Relaxed structures: Cs2Se3

Films of Cs2Se3 with (100) faces were cut to different thicknesses. Each has the bulk's composition, and bare surfaces. The in-plane lattice was held at the bulk's, and all atoms relaxed.

Cs2Se3 (Cmc21), relaxed in PBE (GPAW):
{"group": "Cmc2_1", "cell": {"a": 8.097, "b": 11.783, "c": 8.479}, "sites": [["Cs", "4a", 0, 0.0987, 0.9575], ["Cs", "4a", 0, 0.4159, 0.1811], ["Se", "4a", 0, 0.2058, 0.4931], ["Se", "8b", 0.2369, 0.1616, 0.3337]]}

The (100) surface of Cs2Se3 (Cmc21), 4.1 Å film, relaxed in PBE (GPAW):
10
Lattice="8.4793 0 0 0 11.7823 0 0 0 16.8414" pbc="T T F"
Se 2.819 3.444 6.521
Se 7.058 8.339 6.521
Cs 0.616 1.343 8.421
Se 3.861 2.456 8.421
Cs 5.139 5.705 8.421
Cs 0.9 6.077 8.421
Se 8.101 9.327 8.421
Cs 4.856 10.44 8.421
Se 2.819 3.444 10.321
Se 7.058 8.339 10.321

The (100) surface of Cs2Se3 (Cmc21), 8.1 Å film, relaxed in PBE (GPAW):
20
Lattice="8.4793 0 0 0 11.7823 0 0 0 20.9031" pbc="T T F"
Se 2.926 3.678 6.742
Se 7.165 8.105 6.742
Cs 8.124 4.888 8.113
Cs 3.885 6.894 8.113
Cs 1.542 0.966 8.622
Cs 5.782 10.816 8.622
Se 4.198 3.357 8.724
Se 8.438 8.425 8.724
Se 6.943 1.997 10.34
Se 2.703 9.785 10.34
Se 2.703 3.894 10.563
Se 6.943 7.889 10.563
Se 8.438 2.534 12.179
Se 4.198 9.248 12.179
Cs 5.782 4.925 12.281
Cs 1.542 6.857 12.281
Cs 3.885 1.003 12.791
Cs 8.124 10.779 12.791
Se 7.165 2.214 14.161
Se 2.926 9.569 14.161

The (100) surface of Cs2Se3 (Cmc21), 12.2 Å film, relaxed in PBE (GPAW):
30
Lattice="8.4793 0 0 0 11.7823 0 0 0 24.9649" pbc="T T F"
Se 2.85 3.617 6.666
Se 7.09 8.165 6.666
Cs 8.089 4.911 8.157
Cs 3.849 6.871 8.157
Cs 1.557 0.939 8.635
Se 4.142 3.33 8.635
Se 8.382 8.452 8.635
Cs 5.797 10.843 8.635
Se 2.728 3.986 10.474
Se 6.967 7.796 10.474
Se 7.119 1.972 10.571
Se 2.879 9.81 10.571
Cs 3.936 1.17 12.482
Se 0.049 2.461 12.482
Cs 5.767 4.917 12.482
Cs 1.527 6.866 12.482
Se 4.288 9.321 12.482
Cs 8.176 10.612 12.482
Se 7.119 1.972 14.394
Se 2.879 9.81 14.394
Se 2.728 3.986 14.491
Se 6.967 7.796 14.491
Cs 1.557 0.939 16.33
Se 4.142 3.33 16.33
Se 8.382 8.452 16.33
Cs 5.797 10.843 16.33
Cs 8.089 4.911 16.808
Cs 3.849 6.871 16.808
Se 2.85 3.617 18.299
Se 7.09 8.165 18.299

The (100) surface of Cs2Se3 (Cmc21), 16.2 Å film, relaxed in PBE (GPAW):
40
Lattice="8.4793 0 0 0 11.7823 0 0 0 29.0267" pbc="T T F"
Se 2.876 3.619 6.685
Se 7.116 8.164 6.685
Cs 8.082 4.913 8.128
Cs 3.842 6.869 8.128
Cs 1.52 0.958 8.622
Cs 5.76 10.824 8.622
Se 4.139 3.343 8.675
Se 8.379 8.439 8.675
Se 7.016 2.002 10.444
Se 2.776 9.78 10.444
Se 2.687 4.007 10.487
Se 6.926 7.775 10.487
Se 0.005 2.443 12.312
Se 4.245 9.34 12.312
Cs 3.917 1.182 12.503
Cs 5.792 4.914 12.483
Cs 1.552 6.868 12.483
Cs 8.157 10.6 12.503
Se 7.193 1.914 14.276
Se 2.953 9.868 14.276
Se 2.953 3.977 14.75
Se 7.193 7.805 14.75
Cs 1.552 0.977 16.544
Cs 8.157 4.709 16.523
Cs 3.917 7.073 16.523
Cs 5.792 10.805 16.544
Se 4.245 3.449 16.715
Se 0.005 8.334 16.715
Se 6.926 1.884 18.539
Se 2.687 9.898 18.539
Se 2.776 3.889 18.583
Se 7.016 7.893 18.583
Se 8.379 2.548 20.352
Cs 5.76 4.933 20.405
Cs 1.52 6.849 20.405
Se 4.139 9.235 20.352
Cs 3.842 0.978 20.898
Cs 8.082 10.804 20.898
Se 7.116 2.273 22.342
Se 2.876 9.51 22.342
